Relaxed structures: Bi3Sb3S2Te7

Sheets with different numbers of (010) layers were taken from layered Bi3Sb3S2Te7, stacked as in the bulk. Indices refer to the conventional cell of the ordered crystal (P1). Each sheet stands free in vacuum, and its atoms and in-plane lattice relaxed.

Bi3Sb3S2Te7 (P1), relaxed in rVV10 (our DFT code):
15
Lattice="-0.0045 -4.355 -0.0039 2.4596 -0.0065 -10.126 11.2636 -2.1657 0.0459" pbc="T T T"
Te 6.149 -2.189 -10.017
Te 9.908 -4.361 -9.834
Bi 12.656 -4.35 -7.955
Sb 8.554 -2.119 -7.969
Sb 5.024 -4.361 -7.923
S 7.324 -4.378 -6.638
S 3.852 -2.198 -6.614
Te 11.177 -2.172 -6.28
Te 2.499 -4.358 -3.856
Te 6.281 -2.181 -3.827
Te 9.963 -4.342 -3.71
Bi 5.018 -4.355 -2.051
Sb 1.263 -2.173 -2.119
Bi 8.745 -2.154 -1.903
Te 0.073 -4.36 -0.021

Bi3Sb3S2Te7 (P1), relaxed in r2SCAN+D3(BJ) (our DFT code):
15
Lattice="0.009 -4.2916 0.0007 2.4176 -0.0032 -10.2527 11.0167 -2.1689 0.0339" pbc="T T T"
Te 6.042 -2.15 -10.169
Te 9.735 -4.341 -10.008
Sb 8.435 -2.004 -8.154
Sb 4.958 -4.55 -8.102
Bi 12.391 -4.25 -8.102
S 7.203 -4.494 -6.838
S 3.779 -2.068 -6.796
Te 10.936 -2.112 -6.453
Te 6.122 -2.173 -3.773
Te 2.407 -4.27 -3.748
Te 9.77 -4.291 -3.67
Bi 4.901 -4.363 -2.019
Sb 1.218 -2.091 -2.038
Bi 8.565 -2.116 -1.906
Te 0.069 -4.269 -0.003

A sheet of Bi3Sb3S2Te7 (P1), 1 layer, relaxed in HSE06+D3 (VASP):
15
Lattice="4.3035 -0.0117 0 -2.1616 10.9445 0 0 0 20.6755" pbc="T T F"
Te 2.253 8.458 6.514
S 2.265 1.344 6.895
S -0.295 4.766 6.929
Sb -0.321 2.558 8.195
Sb 2.336 6.045 8.234
Bi 0.112 9.904 8.155
Te -0.079 7.271 10.146
Te 0.035 0.032 10.318
Te 2.171 3.598 10.273
Sb 2.226 1.172 12.306
Bi 2.2 8.509 12.276
Bi -0.078 4.827 12.351
Te 0.022 2.301 14.018
Te -0.011 9.721 14.024
Te 2.156 6.024 14.102

A sheet of Bi3Sb3S2Te7 (P1), 1 layer, relaxed in rVV10 (our DFT code):
15
Lattice="4.3452 -0.0122 0 -2.183 11.1821 0 0 0 20.6755" pbc="T T F"
Te 2.229 8.632 6.406
S 2.246 1.391 6.828
S -0.188 4.874 6.869
Sb -0.231 2.568 8.138
Bi 0.06 10.083 8.098
Sb 2.315 6.127 8.17
Te -0.049 7.437 10.14
Te 0.025 0.027 10.307
Te 2.184 3.683 10.27
Bi 2.204 8.689 12.323
Sb 2.218 1.207 12.361
Bi -0.063 4.949 12.385
Te 0.02 2.393 14.123
Te -0.007 9.942 14.123
Te 2.172 6.186 14.194

A sheet of Bi3Sb3S2Te7 (P1), 1 layer, relaxed in r2SCAN+D3(BJ) (our DFT code):
15
Lattice="4.2886 -0.0131 0 -2.1575 10.9865 0 0 0 20.6755" pbc="T T F"
Te 2.218 8.481 6.482
S 2.243 1.361 6.881
S -0.243 4.782 6.924
Bi 0.078 9.921 8.143
Sb -0.276 2.543 8.187
Sb 2.305 6.041 8.223
Te -0.059 7.305 10.143
Te 0.031 0.029 10.31
Te 2.155 3.618 10.271
Sb 2.201 1.18 12.313
Bi 2.178 8.536 12.286
Bi -0.069 4.855 12.353
Te 0.022 2.332 14.044
Te -0.011 9.765 14.049
Te 2.145 6.063 14.127

A sheet of Bi3Sb3S2Te7 (P1), 2 layers, relaxed in HSE06+D3 (VASP):
30
Lattice="4.3056 -0.0034 0 -2.1409 10.9511 0 0 0 30.8631" pbc="T T F"
Te 2.284 8.459 6.434
S 2.287 1.332 6.815
S -0.27 4.746 6.841
Sb -0.3 2.54 8.114
Sb 2.364 6.034 8.141
Bi 0.148 9.902 8.075
Te -0.056 7.255 10.047
Te 0.038 0.026 10.24
Te 2.193 3.588 10.191
Sb 2.243 1.166 12.229
Bi 2.222 8.491 12.164
Bi -0.059 4.825 12.265
Te 0.023 2.308 13.943
Te 0.008 9.682 13.919
Te 2.181 6.029 14.008
Te 2.02 10.83 16.804
S 2.006 3.708 17.166
S 0.232 7.129 17.212
Bi 2 1.326 18.444
Sb 0.274 4.909 18.464
Sb 1.926 8.406 18.519
Te 0.035 9.633 20.418
Te 2.098 5.954 20.54
Te -0.068 2.391 20.597
Sb 2.048 3.536 22.578
Bi 0.045 7.184 22.617
Bi 2.071 10.88 22.552
Te 2.118 1.135 24.296
Te -0.05 4.66 24.289
Te 2.12 8.387 24.365

A sheet of Bi3Sb3S2Te7 (P1), 2 layers, relaxed in rVV10 (our DFT code):
30
Lattice="4.3618 -0.0061 0 -2.1755 11.2158 0 0 0 30.8631" pbc="T T F"
Te 2.245 8.666 6.392
S 2.252 1.38 6.828
S -0.201 4.86 6.843
Sb -0.251 2.561 8.136
Sb 2.328 6.125 8.123
Bi 0.071 10.107 8.085
Te -0.058 7.43 10.084
Te 0.008 0.032 10.302
Te 2.194 3.692 10.262
Bi 2.209 8.674 12.233
Sb 2.22 1.213 12.359
Bi -0.07 4.975 12.381
Te -0.013 9.892 14.047
Te -0.004 2.432 14.13
Te 2.183 6.221 14.183
Te 2.109 11.087 16.688
S 2.095 3.804 16.998
S 0.134 7.303 17.062
Sb 0.195 4.989 18.32
Bi 2.111 1.346 18.364
Sb 2.032 8.545 18.399
Te 0.022 9.859 20.339
Te -0.039 2.457 20.541
Te 2.151 6.076 20.461
Bi 2.129 11.135 22.528
Sb 2.125 3.631 22.591
Bi 0.042 7.364 22.572
Te 2.164 1.157 24.327
Te -0.03 4.817 24.34
Te 2.169 8.606 24.369

A sheet of Bi3Sb3S2Te7 (P1), 2 layers, relaxed in r2SCAN+D3(BJ) (our DFT code):
30
Lattice="4.2946 -0.005 0 -2.1394 10.9953 0 0 0 30.8631" pbc="T T F"
Te 2.243 8.486 6.422
S 2.257 1.346 6.83
S -0.231 4.756 6.858
Sb -0.268 2.523 8.137
Sb 2.329 6.024 8.147
Bi 0.105 9.916 8.084
Te -0.048 7.283 10.059
Te 2.172 3.612 10.217
Te 0.025 0.021 10.258
Bi 2.193 8.507 12.178
Sb 2.207 1.174 12.262
Bi -0.059 4.856 12.302
Te -0.003 9.711 13.947
Te 0.01 2.344 13.998
Te 2.164 6.073 14.069
Te 2.044 10.868 16.784
S 2.02 3.734 17.111
S 0.188 7.163 17.17
Bi 2.037 1.33 18.428
Sb 0.236 4.916 18.416
Sb 1.955 8.413 18.488
Te 0.022 9.676 20.391
Te 2.107 5.975 20.509
Te -0.056 2.407 20.572
Bi 2.079 10.922 22.537
Sb 2.066 3.559 22.573
Bi 0.039 7.222 22.586
Te 2.121 1.145 24.299
Te -0.043 4.704 24.298
Te 2.124 8.434 24.356
